Relaxed structures: Pt3Se4Te2

In Pt3Se4Te2 at 1.5 GPa, every Pt atom was replaced by Zr, Sn or Hf. Each began in the structure of Pt3Se4Te2, and the atoms and the lattice relaxed at 1.5 GPa within its symmetry.

Zr3Se4Te2 (C2/m), at 1.5 GPa, relaxed in PBE (GPAW):
{"group": "C2/m", "cell": {"a": 6.594, "b": 11.423, "c": 6.443, "beta": 91.68}, "sites": [["Se", "8j", 0.1753, 0.165, 0.2446], ["Te", "4i", 0.172, 0.5, 0.2866], ["Zr", "2a", 0, 0, 0], ["Zr", "4g", 0, 0.3282, 0]]}

Sn3Se4Te2 (C2/m), at 1.5 GPa, relaxed in PBE (GPAW):
{"group": "C2/m", "cell": {"a": 6.848, "b": 11.845, "c": 6.227, "beta": 90.69}, "sites": [["Se", "8j", 0.1696, 0.1667, 0.2528], ["Sn", "2a", 0, 0, 0], ["Sn", "4g", 0, 0.3271, 0], ["Te", "4i", 0.1698, 0.5, 0.2882]]}

Hf3Se4Te2 (C2/m), at 1.5 GPa, relaxed in PBE (GPAW):
{"group": "C2/m", "cell": {"a": 6.584, "b": 11.405, "c": 6.523, "beta": 91.88}, "sites": [["Hf", "2a", 0, 0, 0], ["Hf", "4g", 0, 0.3285, 0], ["Se", "8j", 0.1759, 0.1651, 0.2388], ["Te", "4i", 0.173, 0.5, 0.281]]}
